MoRuAl4 (Cmmm)

The starting structure is that of RuAl2 (I4/mmm), with 1/2 of the Ru replaced by Mo in one ordered arrangement.

VASP relaxed the cell in PBE, with PBE PAW potentials (Al, Mo_sv, Ru_pv), a 450 eV cutoff, Gaussian smearing of 0.1 eV. A copy was also relaxed with the machine-learned potential PET-OMAD-S.

Computing times, on virtual CPUs of a shared server
Method | k-points | Work | Runs | Total CPU time
PBE (VASP) | 4×7×1 or 9×9×8 | 4 cells of 6 to 24 atoms, relaxed, some with phonons and elastic constants | 51 | 4.5 h
r2SCAN+rVV10 (VASP) | 4×7×1 or 9×9×8 | 4 cells of 6 to 24 atoms, fixed geometry | 4 | 5.7 h
PET-OMAD-S | n/a | 4 cells of 6 to 24 atoms, relaxed, some with phonons and elastic constants | 56 | 1 min
This crystal was computed as one of a series. A total includes any relaxation, mostly from another method's geometry, and further runs for band edges, spin states, other properties or references, whose cells and meshes can differ.

The density of states is a broadened average over interpolated bands, and can be 20% or more from the value at the Fermi level itself.

data_MoRuAl4
_symmetry_space_group_name_H-M 'Cmmm'
_symmetry_Int_Tables_number 65
_cell_length_a 4.548
_cell_length_b 8.532
_cell_length_c 4.564
_cell_angle_alpha 90
_cell_angle_beta 90
_cell_angle_gamma 90
loop_
_atom_site_label
_atom_site_fract_x
_atom_site_fract_y
_atom_site_fract_z
Al1 0 0.3403 0
Al2 0 0.1578 0.5
Mo1 0 0 0
Ru1 0 0.5 0.5

Property | PBE | PET-OMAD-S
Formation energy (eV/atom) | −0.347 | −0.372
Volume per atom (Å³) | 14.76 | 14.35
Bulk modulus (GPa) | 149 | 149
Density of states at E_F (states/eV per atom) | 0.92 | n/a
Shear modulus (GPa) | 41 | 57
Debye temperature from elasticity (K) | 366 | 429
Highest phonon at Γ (cm⁻¹) | 356 | 369

It has no band gap in PBE, and the states at the Fermi level are mainly Mo d and Ru d.

At 0 K, PBE finds it unstable, with imaginary vibration at the zone centre (down to 89i cm⁻¹).